Relaxed structures: NaLa2TlTe4

In NaLa2TlTe4, one Tl atom in 4 was replaced by Co or Cd. All runs used one cell of 32 atoms, in which the atoms and the lattice relaxed.

NaLa2TlTe4 (P2/m), relaxed in r2SCAN:
{"group": "P2/m", "cell": {"a": 8.092, "b": 4.665, "c": 8.286, "beta": 109.04}, "sites": [["La", "1f", 0, 0.5, 0.5], ["La", "1g", 0.5, 0, 0.5], ["Na", "1a", 0, 0, 0], ["Te", "2m", 0.2408, 0, 0.729], ["Te", "2n", 0.253, 0.5, 0.2674], ["Tl", "1e", 0.5, 0.5, 0]]}

Co substituting for Tl in NaLa2TlTe4 (P2/m), 1 in 4, spin-polarized, relaxed in r2SCAN:
32
Lattice="5.3802 0 7.7598 -8.0907 9.362 -0.0022 -8.0907 -9.362 -0.0022" pbc="T T T"
Na -8.052 -9.281 0.08
Na -8.052 -4.762 0.08
Tl -4.025 -2.366 0.064
Tl -12.116 -2.315 0.062
Na -8.182 -0.061 0.089
Tl -4.071 2.34 0.08
Na -8.182 4.741 0.089
Te -6.803 -7.022 2.129
Te -2.714 -4.667 2.136
Te -6.778 -2.366 2.101
Te -10.805 -0.015 2.134
Te -6.778 7.047 2.101
Te -2.636 -0.041 2.156
Te -2.636 4.721 2.156
Te -6.71 2.34 2.367
La -5.425 -4.717 3.908
La -9.424 -2.274 3.949
La -5.33 -0.131 3.917
La 2.666 0.035 3.91
La -9.562 2.34 3.881
La -1.366 2.34 3.944
La -5.33 4.811 3.917
La -1.333 -2.407 3.951
Co -6.691 2.34 5.281
Te -8.155 -4.677 5.732
Te -0.064 -0.004 5.734
Te -8.055 0.122 5.739
Te -8.055 4.559 5.739
Te -4.085 -7.022 5.774
Te -3.995 -2.42 5.776
Te -4.127 2.34 5.813
Te -3.995 7.101 5.776

Co substituting for Tl in NaLa2TlTe4 (P2/m), 1 in 4, spin-polarized, relaxed in PBEsol:
32
Lattice="5.2871 0 7.6077 -7.9592 9.208 0.0037 -7.9592 -9.208 0.0037" pbc="T T T"
Na -7.919 -9.129 0.078
Na -7.919 -4.683 0.078
Tl -11.93 -2.272 0.066
Tl -3.97 -2.332 0.062
Na -8.039 -0.05 0.111
Tl -4.007 2.302 0.098
Na -8.039 4.653 0.111
Te -6.672 -2.34 2.049
Te -6.672 6.944 2.049
Te -6.682 -6.906 2.082
Te -2.692 -4.583 2.086
Te -2.591 -0.058 2.09
Te -10.651 -0.021 2.09
Te -2.591 4.662 2.09
Te -6.604 2.302 2.339
La -5.242 -0.135 3.839
La 2.613 0.033 3.846
La -9.421 2.302 3.818
La -5.242 4.739 3.839
La -5.346 -4.637 3.85
La -1.308 -2.377 3.893
La -9.267 -2.227 3.896
La -1.352 2.302 3.854
Co -6.57 2.302 5.102
Te -0.069 0.006 5.648
Te -7.899 0.149 5.641
Te -7.899 4.454 5.641
Te -0.069 4.598 5.648
Te -4.037 -6.906 5.695
Te -3.938 -2.382 5.694
Te -4.081 2.302 5.695
Te -3.938 6.986 5.694

Cd substituting for Tl in NaLa2TlTe4 (P2/m), 1 in 4, spin-polarized, relaxed in r2SCAN:
{"group": "C2/m", "cell": {"a": 16.136, "b": 18.604, "c": 9.438, "beta": 124.66}, "sites": [["Cd", "2a", 0, 0, 0], ["La", "2c", 0, 0, 0.5], ["La", "2d", 0, 0.5, 0.5], ["La", "4h", 0, 0.2471, 0.5], ["La", "8j", 0.2498, 0.1248, 0.4981], ["Na", "8j", 0.2495, 0.1244, 0.0002], ["Te", "4i", 0.2435, 0, 0.7335], ["Te", "4i", 0.2483, 0.5, 0.7412], ["Te", "8j", 0.005, 0.1215, 0.2619], ["Te", "8j", 0.0054, 0.3741, 0.2719], ["Te", "8j", 0.2427, 0.2489, 0.7337], ["Tl", "2b", 0, 0.5, 0], ["Tl", "4g", 0, 0.2503, 0]]}

Cd substituting for Tl in NaLa2TlTe4 (P2/m), 1 in 4, spin-polarized, relaxed in PBEsol (doubtful):
{"group": "C2/m", "cell": {"a": 15.85, "b": 18.216, "c": 9.283, "beta": 124.62}, "sites": [["Cd", "2a", 0, 0, 0], ["La", "2c", 0, 0, 0.5], ["La", "2d", 0, 0.5, 0.5], ["La", "4h", 0, 0.2456, 0.5], ["La", "8j", 0.25, 0.3754, 0.5016], ["Na", "8j", 0.25, 0.1245, 0.0004], ["Te", "4i", 0.2447, 0, 0.7359], ["Te", "4i", 0.2497, 0.5, 0.7439], ["Te", "8j", 0.0045, 0.1193, 0.2561], ["Te", "8j", 0.0049, 0.3733, 0.2702], ["Te", "8j", 0.2435, 0.2488, 0.7355], ["Tl", "2b", 0, 0.5, 0], ["Tl", "4g", 0, 0.2503, 0]]}
